Relaxed structures: Cu2HfS2Se

Films of Cu2HfS2Se with (001) faces were cut to different thicknesses. Each has the bulk's composition, and bare surfaces. Indices refer to the conventional cell of the ordered crystal (C2/m). The in-plane lattice was held at the bulk's, and all atoms relaxed.

The (001) surface of Cu2HfS2Se (C2/m), 6.6 Å film, relaxed in HSE06:
12
Lattice="9.5829 -0.0093 0 -0.7494 3.7242 0 0 0 18.8013" pbc="T T F"
Cu 4.072 2.757 6.688
S 1.874 2.315 7.138
Se 5.275 1.061 7.924
Cu 1.569 0.316 8.23
S 8.081 3.564 8.362
Hf 3.162 2.574 9.205
Hf 7.456 1.5 9.596
S 2.536 0.51 10.44
Cu 0.215 0.043 10.571
Se 5.343 3.013 10.877
S 8.743 1.759 11.663
Cu 6.545 1.317 12.114

The (001) surface of Cu2HfS2Se (C2/m), 6.6 Å film, relaxed in PBEsol:
12
Lattice="9.4734 -0.0012 0 -0.7377 3.6663 0 0 0 18.8013" pbc="T T F"
Cu 3.971 2.707 6.79
S 1.808 2.271 7.166
Se 5.224 1.051 7.924
Cu 1.571 0.316 8.292
S 8.034 3.524 8.322
Hf 3.111 2.534 9.247
Hf 7.388 1.487 9.555
Cu 0.193 0.039 10.509
S 2.466 0.496 10.479
Se 5.276 2.969 10.877
S 8.692 1.749 11.636
Cu 6.528 1.314 12.011

The (001) surface of Cu2HfS2Se (C2/m), 6.6 Å film, relaxed in r2SCAN:
12
Lattice="9.5527 -0.0067 0 -0.746 3.7076 0 0 0 18.8013" pbc="T T F"
Cu 4.009 2.736 6.769
S 1.833 2.298 7.162
Se 5.27 1.061 7.899
Cu 1.573 0.317 8.268
S 8.082 3.555 8.341
Hf 3.147 2.562 9.239
Hf 7.438 1.497 9.562
Cu 0.206 0.041 10.533
S 2.503 0.504 10.46
Se 5.315 2.998 10.902
S 8.752 1.761 11.639
Cu 6.576 1.323 12.033

The (001) surface of Cu2HfS2Se (C2/m), 19.9 Å film, relaxed in HSE06:
36
Lattice="9.5829 -0.0093 0 -0.7494 3.7242 0 0 0 32.0523" pbc="T T F"
Cu 4.145 2.771 6.482
S 1.934 2.327 6.931
Se 5.35 1.076 7.735
Cu 1.616 0.325 8.024
S 8.12 3.571 8.202
Hf 3.223 2.586 8.983
Hf 7.527 1.515 9.485
S 2.62 0.527 10.23
Cu 0.314 0.063 10.37
Se 5.447 3.034 10.665
S 8.868 1.784 11.479
Cu 6.767 1.362 12.255
Cu 4.798 2.903 12.969
S 2.692 2.479 13.741
Se 6.136 1.235 14.568
Cu 2.407 0.485 14.852
S 0.093 0.019 15.041
Hf 4.043 2.751 15.717
Hf 8.358 1.682 16.335
S 3.475 0.699 17.012
Cu 1.161 0.234 17.2
Se 6.265 3.198 17.485
S 0.127 1.963 18.311
Cu 7.604 1.53 19.083
Cu 5.634 3.072 19.797
S 3.533 2.649 20.573
Se 6.954 1.4 21.387
Cu 3.254 0.655 21.682
S 0.948 0.191 21.823
Hf 4.874 2.919 22.568
Hf 9.178 1.847 23.069
S 4.281 0.862 23.85
Cu 1.952 0.393 24.028
Se 7.052 3.357 24.318
S 0.884 2.116 25.122
Cu 8.256 1.662 25.57

The (001) surface of Cu2HfS2Se (C2/m), 19.9 Å film, relaxed in PBEsol:
36
Lattice="9.4734 -0.0012 0 -0.7377 3.6663 0 0 0 32.0523" pbc="T T F"
Cu 3.964 2.706 6.789
S 1.789 2.268 7.163
Se 5.213 1.05 7.936
Cu 1.538 0.31 8.292
S 8 3.518 8.348
Hf 3.082 2.528 9.23
Hf 7.387 1.487 9.63
Cu 0.203 0.042 10.517
S 2.467 0.497 10.483
Se 5.313 2.977 10.818
S 8.71 1.753 11.655
Cu 6.587 1.326 12.294
Cu 4.769 2.868 13.13
S 2.643 2.439 13.768
Se 6.06 1.22 14.613
Cu 2.409 0.485 14.909
S 0.143 0.029 14.975
Hf 3.969 2.706 15.778
Hf 8.294 1.669 16.275
Cu 1.119 0.225 17.143
S 3.384 0.681 17.077
Se 6.203 3.156 17.44
S 0.147 1.937 18.284
Cu 7.494 1.508 18.922
Cu 5.676 3.049 19.759
S 3.553 2.622 20.397
Se 6.951 1.398 21.234
Cu 3.324 0.669 21.535
S 1.061 0.213 21.569
Hf 4.876 2.888 22.423
Hf -0.292 1.848 22.822
S 4.264 0.858 23.705
Cu 1.99 0.4 23.761
Se 7.05 3.325 24.117
S 1.001 2.108 24.889
Cu 8.299 1.67 25.263

The (001) surface of Cu2HfS2Se (C2/m), 19.9 Å film, relaxed in r2SCAN:
36
Lattice="9.5527 -0.0067 0 -0.746 3.7076 0 0 0 32.0523" pbc="T T F"
Cu 4.02 2.738 6.666
S 1.83 2.298 7.061
Se 5.278 1.063 7.81
Cu 1.56 0.315 8.171
S 8.069 3.553 8.283
Hf 3.14 2.561 9.12
Hf 7.452 1.5 9.55
S 2.525 0.509 10.362
Cu 0.238 0.049 10.453
Se 5.372 3.01 10.75
S 8.788 1.769 11.567
Cu 6.67 1.342 12.268
Cu 4.796 2.894 13.057
S 2.673 2.467 13.757
Se 6.111 1.23 14.581
Cu 2.414 0.486 14.878
S 0.127 0.026 15.01
Hf 4.018 2.738 15.754
Hf 8.346 1.679 16.299
S 3.43 0.69 17.042
Cu 1.143 0.23 17.174
Se 6.252 3.187 17.472
S 0.138 1.957 18.296
Cu 7.567 1.523 18.996
Cu 5.694 3.074 19.785
S 3.576 2.648 20.485
Se 6.991 1.407 21.303
Cu 3.319 0.668 21.599
S 1.032 0.207 21.691
Hf 4.911 2.917 22.502
Hf -0.329 1.862 22.933
S 4.295 0.864 23.769
Cu 1.997 0.402 23.881
Se 7.085 3.354 24.242
S 0.981 2.126 24.992
Cu 8.343 1.678 25.387
